Computed properties of Zn2HgS2Se (Cm)

Zn2HgS2Se was derived from Cd2HgS2Se (Cm; itself made from CdS by substitution) by replacing Cd by Zn.

Structure relaxed by LDA in our DFT code. Also run on that structure: the hybrid HSE06@PBE (GPAW). Relaxed separately: the machine-learned potential MACE-MPA-0.

Computing times, on virtual CPUs of a shared Intel Xeon (Granite Rapids) server
Method | k-points | One run
LDA (our DFT code) | 7×7×5 | 86 s on 1 CPU
r2SCAN (our DFT code) | 7×7×5 | 2.1 min on 1 CPU
HSE06@PBE (GPAW) | 4×4×3 | not given
MACE-MPA-0 | n/a | under 1 s on 1 CPU
One run is the wall time to compute the 6-atom cell from scratch, at fixed geometry with those k-points, plus any analysis of its bands, orbitals and charges, which differs between methods.

Spin-orbit coupling is left out of the properties listed below, though the crystal holds Hg. The formation energy's elemental references include the S8 molecule.

data_Zn2HgS2Se
_symmetry_space_group_name_H-M 'Cm'
_symmetry_Int_Tables_number 8
_cell_length_a 12.968
_cell_length_b 3.906
_cell_length_c 5.584
_cell_angle_alpha 90
_cell_angle_beta 115.2
_cell_angle_gamma 90
loop_
_atom_site_label
_atom_site_fract_x
_atom_site_fract_y
_atom_site_fract_z
S1 0.4993 0 0.2844
S2 0.8239 0 0.5564
Se1 0.1776 0 0.9132
Zn1 0.336 0 0.3462
Zn2 0.6687 0 0.6538
Hg1 0.9945 0 0.9959

Hg has 3 S at 2.51 to 2.52 and 1 Se at 2.60 Å.

Property | Method and value
Band gap (eV) | LDA gives 0.69, HSE06@PBE gives 1.93
Formation energy (eV/atom) | LDA gives −0.615, MACE-MPA-0 gives −0.563
Volume per atom (Å³) | LDA gives 21.33, MACE-MPA-0 gives 23.39
Bulk modulus (GPa) | LDA gives 75, MACE-MPA-0 gives 58
Harmonic-mean electron mass (m_e) | LDA gives 0.080
Harmonic-mean hole mass (m_e) | LDA gives 0.19

In LDA the gap is direct; the valence edge is mainly S p and Se p; the conduction edge is mainly Zn s, Hg s and S s.

At 0 K, LDA finds no imaginary vibration at the zone centre, though local-orbital PBEsol+D3(BJ) in the program SIESTA finds a vibration that is very soft or unstable.